Relaxed structures: Ni4B4ClF19

A second Cl atom was put on F sites at different distances from the first, in Cl-doped NiBF5. All runs used one cell of 28 atoms, in which the atoms and the lattice relaxed.

Ni4B4ClF19 (C2), spin-polarized, not the ground state, relaxed in r2SCAN:
{"group": "C2", "cell": {"a": 12.662, "b": 7.237, "c": 7.426, "beta": 90.54}, "sites": [["B", "2a", 0, 0.2345, 0], ["B", "2b", 0, 0.7502, 0.5], ["B", "4c", 0.2455, 0.0079, 0.7616], ["Cl", "2b", 0, 0.2593, 0.5], ["F", "2a", 0, 0.706, 0], ["F", "4c", 0.038, 0.6381, 0.6389], ["F", "4c", 0.0529, 0.1186, 0.1225], ["F", "4c", 0.0742, 0.3464, 0.9121], ["F", "4c", 0.0834, 0.8582, 0.4339], ["F", "4c", 0.1595, 0.9043, 0.8242], ["F", "4c", 0.1731, 0.3874, 0.2878], ["F", "4c", 0.2163, 0.1159, 0.6137], ["F", "4c", 0.2168, 0.6258, 0.1022], ["F", "4c", 0.2409, 0.5297, 0.7462], ["Ni", "4c", 0.1222, 0.6227, 0.8749], ["Ni", "4c", 0.1345, 0.1199, 0.3659]]}

Ni4B4ClF19 (C2), spin-polarized, not the ground state, relaxed in PBEsol:
{"group": "C2", "cell": {"a": 12.709, "b": 7.407, "c": 7.353, "beta": 90.53}, "sites": [["B", "2a", 0, 0.7537, 0], ["B", "2b", 0, 0.2439, 0.5], ["B", "4c", 0.2447, 0.0012, 0.2394], ["Cl", "2b", 0, 0.7424, 0.5], ["F", "2a", 0, 0.2937, 0], ["F", "4c", 0.0475, 0.3559, 0.3706], ["F", "4c", 0.0561, 0.8678, 0.8821], ["F", "4c", 0.072, 0.6449, 0.0973], ["F", "4c", 0.0779, 0.1379, 0.5864], ["F", "4c", 0.163, 0.1045, 0.1609], ["F", "4c", 0.1767, 0.616, 0.6913], ["F", "4c", 0.2065, 0.892, 0.3797], ["F", "4c", 0.2109, 0.386, 0.8917], ["F", "4c", 0.2427, 0.47, 0.2524], ["Ni", "4c", 0.1228, 0.3778, 0.1251], ["Ni", "4c", 0.1326, 0.8791, 0.6341]]}

Ni4B4ClF19 (C2), spin-polarized, not the ground state, relaxed in r2SCAN+rVV10:
{"group": "C2", "cell": {"a": 12.542, "b": 7.089, "c": 7.404, "beta": 90.86}, "sites": [["B", "2a", 0, 0.2267, 0], ["B", "2b", 0, 0.7463, 0.5], ["B", "4c", 0.2458, 0.0144, 0.7627], ["Cl", "2b", 0, 0.2592, 0.5], ["F", "2a", 0, 0.7111, 0], ["F", "4c", 0.0325, 0.6327, 0.6441], ["F", "4c", 0.0531, 0.1082, 0.1236], ["F", "4c", 0.0748, 0.3411, 0.9126], ["F", "4c", 0.087, 0.8556, 0.4442], ["F", "4c", 0.157, 0.9101, 0.8185], ["F", "4c", 0.171, 0.3898, 0.2777], ["F", "4c", 0.2196, 0.6356, 0.0986], ["F", "4c", 0.2211, 0.123, 0.6108], ["F", "4c", 0.2392, 0.5254, 0.7441], ["Ni", "4c", 0.1217, 0.6234, 0.8747], ["Ni", "4c", 0.1356, 0.1192, 0.3661]]}

Ni2B2ClF9 (P1), close pair, spin-polarized, not the ground state, relaxed in r2SCAN:
28
Lattice="0.0223 -3.8491 6.427 0.0916 3.8432 6.4228 -7.1784 -0.0684 0.1318" pbc="T T T"
Ni -0.012 -0.008 0.078
F -5.299 0.092 1.164
F -0.979 0.631 1.615
F -3.672 0.71 2.631
Ni -1.777 0.039 3.267
F -7.042 -0.588 4.011
F -5.252 -2.002 4.057
F -1.571 1.908 4.069
B -6.1 -1.2 4.849
B -2.444 2.745 4.791
F -2.51 -0.58 4.943
Cl -5.909 2.808 4.969
F -5.303 -0.21 5.438
F -3.146 1.983 5.739
F -6.746 -1.951 5.84
Ni -3.527 -0.016 6.464
F -3.821 -2.049 7.03
Cl -0.169 1.542 6.952
F -1.984 -0.086 7.881
F -4.514 0.697 7.948
B -4.532 -2.681 8.066
B -1.185 0.943 8.391
F -5.436 -1.755 8.618
F -1.98 1.962 8.923
F -0.293 0.462 9.332
Ni -5.225 0.021 9.588
F -3.27 -0.471 10.294
F -1.695 -0.098 11.877

Ni2B2ClF9 (P1), close pair, spin-polarized, not the ground state, relaxed in PBEsol:
28
Lattice="0.04 -3.9211 6.4098 0.1208 3.8899 6.3906 -7.1297 -0.0808 0.1048" pbc="T T T"
Ni -0.029 -0.019 0.085
F -5.24 0.139 1.098
F -0.979 0.657 1.612
F -3.645 0.713 2.623
Ni -1.756 0.025 3.249
F -6.966 -0.655 3.924
F -5.173 -2.079 4.042
F -1.515 1.877 4.077
B -6.051 -1.267 4.803
B -2.42 2.713 4.77
F -2.471 -0.629 4.911
F -5.268 -0.253 5.397
F -3.156 1.949 5.695
F -6.724 -1.998 5.788
Ni -3.488 -0.048 6.42
F -3.723 -2.062 7.02
Cl -0.055 1.639 6.953
F -1.902 -0.029 7.772
F -4.456 0.665 7.906
B -4.464 -2.715 8.029
B -1.129 1 8.336
F -5.381 -1.799 8.59
F -1.95 2.006 8.861
F -0.268 0.484 9.296
Ni -5.149 -0.017 9.55
F -3.201 -0.574 10.222
Cl -5.837 -1.046 11.328
F -1.683 -0.192 11.865

Ni2B2ClF9 (P1), close pair, spin-polarized, not the ground state, relaxed in r2SCAN+rVV10:
28
Lattice="0.0102 -3.7582 6.3779 0.1017 3.7938 6.3983 -7.1163 -0.0879 0.1313" pbc="T T T"
Ni -0.014 -0.003 0.078
F -5.273 0.014 1.206
F -1.005 0.654 1.588
F -3.675 0.698 2.678
Ni -1.767 0.04 3.246
F -6.955 -0.559 3.94
F -5.16 -1.957 4.03
F -1.52 1.892 4.053
B -6.024 -1.154 4.802
B -2.4 2.728 4.766
F -2.45 -0.604 4.93
Cl -5.82 2.743 4.964
F -5.237 -0.159 5.389
F -3.091 1.968 5.723
F -6.682 -1.891 5.795
Ni -3.48 -0.019 6.43
Cl -0.176 1.501 6.909
F -3.813 -2.044 6.985
F -1.965 -0.131 7.858
F -4.473 0.724 7.89
B -4.534 -2.646 8.031
B -1.19 0.923 8.352
F -5.456 -1.709 8.535
F -2.003 1.942 8.856
F -0.297 0.48 9.316
Ni -5.195 0.044 9.521
F -3.24 -0.414 10.212
F -1.675 -0.01 11.793

Ni2B2ClF9 (P1), middle pair, spin-polarized, not the ground state, relaxed in r2SCAN:
28
Lattice="0.021 -3.9299 6.5286 0.0761 3.8523 6.4811 -7.1759 -0.0507 0.1427" pbc="T T T"
Ni 0 0 0
F -5.179 0.257 0.819
F -3.714 0.451 2.557
Ni -1.833 -0.029 3.401
F -5.328 -2.086 4.169
F -7.017 -0.528 4.152
F -1.801 1.747 4.405
Cl -6.233 2.67 4.893
B -6.203 -1.321 4.963
F -2.714 -0.721 4.965
B -2.669 2.64 5.043
F -7.038 -2.162 5.714
F -5.454 -0.506 5.823
F -3.518 1.908 5.887
Ni -3.539 -0.064 6.576
F -3.561 -2.037 7.265
F -1.624 0.378 7.329
F -0.04 2.034 7.439
B -4.41 -2.769 8.11
F -4.365 0.593 8.188
B -0.876 1.193 8.189
Cl -0.846 -2.799 8.259
F -5.279 -1.874 8.746
F -0.062 0.4 9
F -1.751 1.958 8.983
Ni -5.246 -0.1 9.751
F -3.366 -0.578 10.597
F -1.899 -0.386 12.333

Ni2B2ClF9 (P1), middle pair, spin-polarized, not the ground state, relaxed in PBEsol:
28
Lattice="0.0483 -3.9628 6.4905 0.0881 3.8973 6.4512 -7.122 -0.0376 0.1199" pbc="T T T"
Ni 0 0 0
F -5.116 0.318 0.781
F -3.708 0.507 2.577
Ni -1.81 -0.023 3.375
F -5.25 -2.114 4.141
F -6.931 -0.533 4.089
F -1.734 1.747 4.382
B -6.143 -1.344 4.918
F -2.678 -0.736 4.934
Cl -6.174 2.765 4.853
B -2.638 2.636 4.993
F -7.011 -2.177 5.652
F -5.407 -0.529 5.8
F -3.522 1.895 5.802
Ni -3.493 -0.052 6.531
F -3.464 -1.998 7.26
F -1.578 0.426 7.261
F 0.027 2.074 7.41
B -4.348 -2.739 8.069
F -4.307 0.632 8.128
B -0.842 1.242 8.143
Cl -0.812 -2.868 8.209
F -5.253 -1.85 8.679
F -1.736 2.012 8.919
F -0.055 0.43 8.973
Ni -5.176 -0.08 9.686
F -3.278 -0.61 10.485
F -1.87 -0.422 12.281

Ni2B2ClF9 (P1), far pair, spin-polarized, not the ground state, relaxed in r2SCAN:
28
Lattice="0.0941 -3.7853 6.3465 0.2099 4.0239 6.4844 -7.1066 -0.1143 0.0206" pbc="T T T"
Ni -0.017 0.001 0.088
F -5.322 0.142 1.147
F -1.019 0.698 1.558
F -3.668 0.744 2.596
Ni -1.762 0.074 3.202
F -6.915 -0.588 3.821
F -5.109 -2.005 3.995
F -1.47 1.914 4.083
B -6.032 -1.221 4.714
F -2.622 -0.599 4.755
B -2.328 2.775 4.791
Cl -5.809 2.797 5.01
F -5.346 -0.25 5.444
F -6.774 -2.034 5.594
F -3.079 2.024 5.703
Ni -3.457 0.056 6.359
F -3.76 -1.976 6.908
Cl -1.376 -0.104 7.416
F 0.03 2.166 7.441
F -4.364 0.799 7.892
B -4.464 -2.572 7.964
B -0.732 1.403 8.321
F -5.327 -1.622 8.533
F -1.759 2.17 8.861
F 0.099 0.912 9.329
Ni -4.999 0.147 9.574
F -3.047 -0.342 10.203
F -1.504 -0.046 11.847

Ni2B2ClF9 (P1), far pair, spin-polarized, not the ground state, relaxed in PBEsol:
28
Lattice="0.1084 -3.8265 6.3317 0.2292 4.031 6.4477 -7.0916 -0.1195 0.0019" pbc="T T T"
Ni -0.016 0.011 0.088
F -5.287 0.156 1.098
F -1 0.726 1.564
F -3.649 0.731 2.582
Ni -1.738 0.065 3.191
F -6.885 -0.623 3.777
F -5.083 -2.053 3.986
F -1.442 1.888 4.091
B -6.015 -1.258 4.692
F -2.607 -0.635 4.723
B -2.326 2.751 4.777
Cl -5.806 2.85 4.951
F -5.332 -0.278 5.42
F -6.782 -2.059 5.572
F -3.113 2.002 5.668
Ni -3.405 0.032 6.337
F -3.692 -1.996 6.883
Cl -1.37 -0.101 7.357
F 0.067 2.159 7.362
F -4.33 0.78 7.848
B -4.414 -2.603 7.927
B -0.703 1.408 8.252
F -5.288 -1.658 8.502
F -1.729 2.183 8.795
F 0.123 0.895 9.258
Ni -4.958 0.113 9.526
F -3.007 -0.402 10.149
F -1.502 -0.109 11.839

Ni2B2ClF9 (P1), far pair, spin-polarized, not the ground state, relaxed in r2SCAN+rVV10:
28
Lattice="0.0738 -3.7098 6.2805 0.2168 4.0064 6.4537 -7.0233 -0.1389 0.0259" pbc="T T T"
Ni -0.018 0.002 0.081
F -5.277 0.081 1.198
F -1.061 0.703 1.516
F -3.667 0.76 2.661
Ni -1.751 0.078 3.177
F -6.812 -0.568 3.741
F -5.011 -1.979 3.954
F -1.39 1.902 4.057
B -5.943 -1.192 4.653
F -2.555 -0.62 4.744
B -2.257 2.767 4.749
Cl -5.687 2.743 5.015
F -5.271 -0.213 5.385
F -6.696 -1.994 5.532
F -2.98 2.026 5.689
Ni -3.411 0.062 6.32
F -3.746 -1.965 6.862
Cl -1.354 -0.12 7.399
F 0.009 2.163 7.397
F -4.341 0.837 7.819
B -4.466 -2.53 7.923
B -0.757 1.41 8.28
F -5.351 -1.57 8.438
F -1.8 2.177 8.791
F 0.068 0.961 9.315
Ni -4.958 0.173 9.499
F -3.009 -0.314 10.079
F -1.473 0.058 11.705
